Li2PdBr4 (P4/mmm)

Li2PdBr4 was built from K2PdBr4 (P4/mmm) by replacing K by Li.

The geometry is from PBEsol (VASP, 520 eV cutoff) under symmetry constraints. Single-point runs followed with the hybrid HSE06@PBE (GPAW). Values from the machine-learned potential PET-OMAD-S and r2SCAN (GPAW) follow a separate relaxation.

Computing times, on virtual CPUs of a shared server
Method | k-points | One run
PBEsol (VASP) | 4×4×6 | not given
r2SCAN (GPAW) | 4×4×6 | 99 s on 4 CPUs
HSE06@PBE (GPAW) | 2×2×4 | 64 s on 2 CPUs
PET-OMAD-S | n/a | under 1 s on 1 CPU
One run is the wall time to compute the 7-atom cell from scratch, at fixed geometry with those k-points, plus any analysis of its bands, orbitals and charges, which differs between methods.

A machine-learned potential finds that this structure, once disturbed, distorts and gains at least 104 meV per atom. The formation energy's elemental references include the Br2 molecule.

The crystal is tetragonal, P4/mmm (No. 123), with a = 6.901 Å, c = 3.655 Å. Its sites are Li 2e (0, 1/2, 1/2); Br 4j (0.247, 0.247, 0); Pd 1a (0, 0, 0). Li has 8 Br at 3.05 Å; Pd has 4 Br at 2.41 Å.

Band gap (eV): PBEsol gives 0.45, HSE06@PBE gives 1.77, r2SCAN gives 0.84
Formation energy (eV/atom): PBEsol gives −1.031, PET-OMAD-S gives −1.016, r2SCAN gives −1.146
Volume per atom (Å³): PBEsol gives 24.87, PET-OMAD-S gives 24.81, r2SCAN gives 26.16
Harmonic-mean electron mass (m_e): PBEsol gives 0.546, r2SCAN gives 0.607
Harmonic-mean hole mass (m_e): PBEsol gives 1.28, r2SCAN gives 1.45
Highest TO phonon at Γ (cm⁻¹): PBEsol gives 281, PET-OMAD-S gives 278

In PBEsol the gap is indirect; the valence edge is mainly Br p and Pd d; the conduction edge is mainly Pd d and Br p. RPBE in the program GPAW disagrees on the volume per atom, giving 28.61 Å³.

At 0 K, PBEsol finds it unstable, with imaginary vibration at the zone centre (down to 110i cm⁻¹).